Relaxed structures: YScCu2Ga2

In YScCu2Ga2 at 3 GPa, every Y atom was replaced by La or Er. Each began in the structure of YScCu2Ga2, and the atoms and the lattice relaxed at 3 GPa within its symmetry.

YScCu2Ga2 (P-3m1), at 3 GPa, relaxed in LDA (VASP):
{"group": "P-3m1", "cell": {"a": 4.162, "c": 6.535}, "sites": [["Cu", "2d", "1/3", "2/3", 0.2906], ["Ga", "2d", "1/3", "2/3", 0.7174], ["Sc", "1b", 0, 0, 0.5], ["Y", "1a", 0, 0, 0]]}

YScCu2Ga2 (P-3m1), at 3 GPa, relaxed in r2SCAN+SOC (our DFT code):
{"group": "P-3m1", "cell": {"a": 4.225, "c": 6.695}, "sites": [["Cu", "2d", "1/3", "2/3", 0.293], ["Ga", "2d", "1/3", "2/3", 0.7158], ["Sc", "1b", 0, 0, 0.5], ["Y", "1a", 0, 0, 0]]}

YScCu2Ga2 (P-3m1), at 3 GPa, relaxed in rMS-RPBEl (VASP):
{"group": "P-3m1", "cell": {"a": 4.248, "c": 6.708}, "sites": [["Cu", "2d", "1/3", "2/3", 0.2902], ["Ga", "2d", "1/3", "2/3", 0.7159], ["Sc", "1b", 0, 0, 0.5], ["Y", "1a", 0, 0, 0]]}

LaScCu2Ga2 (P-3m1), at 3 GPa, relaxed in r2SCAN (our DFT code):
{"group": "P-3m1", "cell": {"a": 4.268, "c": 7.094}, "sites": [["Cu", "2d", "1/3", "2/3", 0.3129], ["Ga", "2d", "1/3", "2/3", 0.7019], ["La", "1a", 0, 0, 0], ["Sc", "1b", 0, 0, 0.5]]}

LaScCu2Ga2 (P-3m1), at 3 GPa, relaxed in PBEsol (our DFT code):
{"group": "P-3m1", "cell": {"a": 4.237, "c": 7.002}, "sites": [["Cu", "2d", "1/3", "2/3", 0.3109], ["Ga", "2d", "1/3", "2/3", 0.7036], ["La", "1a", 0, 0, 0], ["Sc", "1b", 0, 0, 0.5]]}

LaScCu2Ga2 (P-3m1), at 3 GPa, relaxed in LDA (VASP):
{"group": "P-3m1", "cell": {"a": 4.195, "c": 6.942}, "sites": [["Cu", "2d", "1/3", "2/3", 0.3117], ["Ga", "2d", "1/3", "2/3", 0.7032], ["La", "1a", 0, 0, 0], ["Sc", "1b", 0, 0, 0.5]]}

LaScCu2Ga2 (P-3m1), at 3 GPa, relaxed in r2SCAN+SOC (our DFT code):
{"group": "P-3m1", "cell": {"a": 4.268, "c": 7.093}, "sites": [["Cu", "2d", "1/3", "2/3", 0.3128], ["Ga", "2d", "1/3", "2/3", 0.7019], ["La", "1a", 0, 0, 0], ["Sc", "1b", 0, 0, 0.5]]}

LaScCu2Ga2 (P-3m1), at 3 GPa, relaxed in rMS-RPBEl (VASP):
{"group": "P-3m1", "cell": {"a": 4.286, "c": 7.089}, "sites": [["Cu", "2d", "1/3", "2/3", 0.3138], ["Ga", "2d", "1/3", "2/3", 0.7038], ["La", "1a", 0, 0, 0], ["Sc", "1b", 0, 0, 0.5]]}

LaScCu2Ga2 (P-3m1), at 3 GPa, relaxed in HSE06 (our DFT code):
{"group": "P-3m1", "cell": {"a": 4.297, "c": 7.113}, "sites": [["Cu", "2d", "1/3", "2/3", 0.3131], ["Ga", "2d", "1/3", "2/3", 0.7034], ["La", "1a", 0, 0, 0], ["Sc", "1b", 0, 0, 0.5]]}
